Relaxed structures: GaAlB2N4

The B and Al atoms of GaAlB2N4 were arranged in different patterns on the sites that they share. All patterns used one cell of 16 atoms with 6 of these sites, and the atoms and the lattice relaxed.

GaAlB2N4 (Cm), Cm order with 54% unlike pairs, relaxed in PBEsol (VASP):
{"group": "Cm", "cell": {"a": 10.51, "b": 2.827, "c": 5.015, "beta": 117.46}, "sites": [["Al", "2a", 0.4934, 0, 0.8244], ["B", "2a", 0.0063, 0, 0.3424], ["B", "2a", 0.2473, 0.5, 0.3986], ["Ga", "2a", 0.2566, 0, 0.9256], ["N", "2a", 0.1861, 0, 0.4945], ["N", "2a", 0.1876, 0.5, 0.0595], ["N", "2a", 0.4246, 0.5, 0.5587], ["N", "2a", 0.4579, 0, 0.1563]]}

GaAlB2N4 (P1), P1 order with 54% unlike pairs, relaxed in PBEsol (VASP):
16
Lattice="4.8843 2.8309 -0.1719 3.1649 -0.6214 4.2401 1.4585 -5.5508 0.0052" pbc="T T T"
Ga 2.825 -0.785 0.211
Ga 3.53 -3.415 0.314
B 5.66 -1.417 0.584
Al 4.919 1.395 0.592
N 6.249 -2.553 1.446
N 5.434 -0.132 1.539
N 2.249 -0.899 2.071
N 3.122 -3.62 2.21
B 7.516 -2.356 2.306
B 6.73 0.345 2.337
Al 3.94 -0.425 2.717
B 4.328 -3.299 3.039
N 4.415 -1.965 3.592
N 4.994 -4.431 3.753
N 6.515 0.309 3.87
N 7.5 -2.423 3.961

GaAlB2N4 (Cm), Cm order with 46% unlike pairs, relaxed in PBEsol (VASP):
{"group": "Cm", "cell": {"a": 10.678, "b": 2.862, "c": 4.945, "beta": 117.55}, "sites": [["Al", "2a", 0.2491, 0.5, 0.4156], ["B", "2a", 0.0073, 0.5, 0.8398], ["B", "2a", 0.0092, 0, 0.3434], ["Ga", "2a", 0.2531, 0, 0.9206], ["N", "2a", 0.1665, 0.5, 0.0044], ["N", "2a", 0.1694, 0, 0.4982], ["N", "2a", 0.4504, 0.5, 0.6158], ["N", "2a", 0.455, 0, 0.1221]]}
